Relaxed structures: Co5NiS8

In Co5NiS8, every S atom was replaced by O, Se or Te. Each began in the structure of Co5NiS8, and the atoms and the lattice relaxed within its symmetry.

Co5NiS8 (F-43m), relaxed in r2SCAN (VASP):
{"group": "F-43m", "cell": {"a": 9.276}, "sites": [["Co", "4c", 0.25, 0.25, 0.25], ["Co", "16e", 0.1256, 0.1256, 0.6256], ["Ni", "4a", 0, 0, 0], ["S", "16e", 0.1177, 0.1177, 0.3823], ["S", "16e", 0.1341, 0.1341, 0.8659]]}

Co5NiS8 (F-43m), relaxed in PBEsol (VASP):
{"group": "F-43m", "cell": {"a": 9.171}, "sites": [["Co", "4c", 0.25, 0.25, 0.25], ["Co", "16e", 0.1246, 0.1246, 0.6246], ["Ni", "4a", 0, 0, 0], ["S", "16e", 0.1182, 0.1182, 0.3818], ["S", "16e", 0.1342, 0.1342, 0.8658]]}

Co5NiTe8 (F-43m), relaxed in PBEsol (VASP):
{"group": "F-43m", "cell": {"a": 10.405}, "sites": [["Co", "4c", 0.25, 0.25, 0.25], ["Co", "16e", 0.1246, 0.1246, 0.6246], ["Ni", "4a", 0, 0, 0], ["Te", "16e", 0.1181, 0.1181, 0.3819], ["Te", "16e", 0.134, 0.134, 0.866]]}

Co5NiSe8 (F-43m), held on the lattice of Co5NiS8, relaxed in r2SCAN (VASP):
{"group": "F-43m", "cell": {"a": 9.276}, "sites": [["Co", "4c", 0.25, 0.25, 0.25], ["Co", "16e", 0.1246, 0.1246, 0.6246], ["Ni", "4a", 0, 0, 0], ["Se", "16e", 0.1192, 0.1192, 0.3808], ["Se", "16e", 0.1326, 0.1326, 0.8674]]}

Co5NiSe8 (F-43m), held on the lattice of Co5NiS8, relaxed in PBEsol (VASP):
{"group": "F-43m", "cell": {"a": 9.171}, "sites": [["Co", "4c", 0.25, 0.25, 0.25], ["Co", "16e", 0.1238, 0.1238, 0.6238], ["Ni", "4a", 0, 0, 0], ["Se", "16e", 0.1194, 0.1194, 0.3806], ["Se", "16e", 0.1328, 0.1328, 0.8672]]}
